Crystal record: In2Ga2Se3Te (Pm)

The starting structure is that of InSe (R3m), with 1/2 of the In replaced by Ga and 1/4 of the Se replaced by Te in one ordered arrangement.

PBE+D3(BJ): plane-wave DFT (GPAW), gave the structure
HSE06@PBE: hybrid DFT (GPAW), at the PBE+D3(BJ) geometry
PET-MAD-S 1.6+D3(BJ): machine-learned potential, relaxed for itself

Computing times, on virtual CPUs of a shared server
Method | k-points | One run
PBE+D3(BJ) (GPAW) | 4×6×3 | 2.3 min on 2 CPUs
r2SCAN+rVV10 (VASP) | 4×6×3 | not given
HSE06@PBE (GPAW) | 2×4×2 | 77 s on 2 CPUs
PET-MAD-S 1.6+D3(BJ) | n/a | under 1 s on 1 CPU
One run is the wall time to compute the 8-atom cell from scratch, at fixed geometry with those k-points, plus any analysis of its bands, orbitals and charges, which differs between methods.

Spin-orbit coupling is left out of the properties listed below, though the crystal holds Te.

Property | PBE+D3(BJ) | HSE06@PBE | PET-MAD-S 1.6+D3(BJ)
Band gap (eV) | 0.29 | 0.87 | n/a
Formation energy (eV/atom) | −0.443 | n/a | −0.592
Volume per atom (Å³) | 28.10 | n/a | 28.33
Bulk modulus (GPa) | 27 | n/a | 27
Shear modulus (GPa) | 17 | n/a | 16
Highest TO phonon at Γ (cm⁻¹) | 258 | n/a | 259

The PBE+D3(BJ) gap is so narrow that the bands may be crossed or inverted.

At 0 K, PBE+D3(BJ) finds no imaginary vibration at the zone centre.

The crystal is monoclinic (Pm). Its primitive cell in extended XYZ format, in Å:
8
Lattice="6.8715 0 0.0087 0 3.957 0 -2.28 0 8.2643" pbc="T T T"
Ga -0.025 0 2.861
Ga 1.188 1.979 8.245
Se 2.279 0 7.157
Se 4.614 0 3.965
Se 1.115 1.979 3.928
In -0.03 0 0.251
In 3.459 1.979 2.603
Te -1.101 1.979 6.935